Relaxed structures: LaRhSi2

In LaRhSi2, every Rh atom was replaced by Cu, Pt or Au. Each began in the structure of LaRhSi2, and the atoms and the lattice relaxed within its symmetry.

LaRhSi2 (R-3m), relaxed in PBEsol (our DFT code):
{"group": "R-3m", "cell": {"a": 4.079, "c": 15.691}, "sites": [["La", "3a", 0, 0, 0], ["Rh", "3b", 0, 0, 0.5], ["Si", "6c", 0, 0, 0.2071]]}

LaRhSi2 (R-3m), relaxed in AM05 (SIESTA):
{"group": "R-3m", "cell": {"a": 4.091, "c": 15.611}, "sites": [["La", "3a", 0, 0, 0], ["Rh", "3b", 0, 0, 0.5], ["Si", "6c", 0, 0, 0.2076]]}

LaCuSi2 (R-3m), relaxed in PBEsol (our DFT code):
{"group": "R-3m", "cell": {"a": 4.009, "c": 15.894}, "sites": [["Cu", "3b", 0, 0, 0.5], ["La", "3a", 0, 0, 0], ["Si", "6c", 0, 0, 0.2081]]}

LaCuSi2 (R-3m), relaxed in AM05 (SIESTA):
{"group": "R-3m", "cell": {"a": 4.027, "c": 15.802}, "sites": [["Cu", "3b", 0, 0, 0.5], ["La", "3a", 0, 0, 0], ["Si", "6c", 0, 0, 0.2083]]}

LaPtSi2 (R-3m), relaxed in PBEsol (our DFT code):
{"group": "R-3m", "cell": {"a": 4.1, "c": 15.893}, "sites": [["La", "3a", 0, 0, 0], ["Pt", "3b", 0, 0, 0.5], ["Si", "6c", 0, 0, 0.2128]]}

LaPtSi2 (R-3m), relaxed in AM05 (SIESTA):
{"group": "R-3m", "cell": {"a": 4.106, "c": 15.857}, "sites": [["La", "3a", 0, 0, 0], ["Pt", "3b", 0, 0, 0.5], ["Si", "6c", 0, 0, 0.2131]]}

LaAuSi2 (R-3m), relaxed in PBEsol (our DFT code):
{"group": "R-3m", "cell": {"a": 4.167, "c": 16.003}, "sites": [["Au", "3b", 0, 0, 0.5], ["La", "3a", 0, 0, 0], ["Si", "6c", 0, 0, 0.2191]]}

LaAuSi2 (R-3m), relaxed in AM05 (SIESTA):
{"group": "R-3m", "cell": {"a": 4.182, "c": 15.951}, "sites": [["Au", "3b", 0, 0, 0.5], ["La", "3a", 0, 0, 0], ["Si", "6c", 0, 0, 0.2199]]}

LaAuSi2 (R-3m), held on the lattice of LaRhSi2, relaxed in r2SCAN (our DFT code):
{"group": "R-3m", "cell": {"a": 4.095, "c": 16.022}, "sites": [["Au", "3b", 0, 0, 0.5], ["La", "3a", 0, 0, 0], ["Si", "6c", 0, 0, 0.22]]}

LaAuSi2 (R-3m), held on the lattice of LaRhSi2, relaxed in PBEsol (our DFT code):
{"group": "R-3m", "cell": {"a": 4.079, "c": 15.691}, "sites": [["Au", "3b", 0, 0, 0.5], ["La", "3a", 0, 0, 0], ["Si", "6c", 0, 0, 0.2205]]}

LaAuSi2 (R-3m), held on the lattice of LaRhSi2, relaxed in AM05 (SIESTA):
{"group": "R-3m", "cell": {"a": 4.091, "c": 15.608}, "sites": [["Au", "3b", 0, 0, 0.5], ["La", "3a", 0, 0, 0], ["Si", "6c", 0, 0, 0.2214]]}
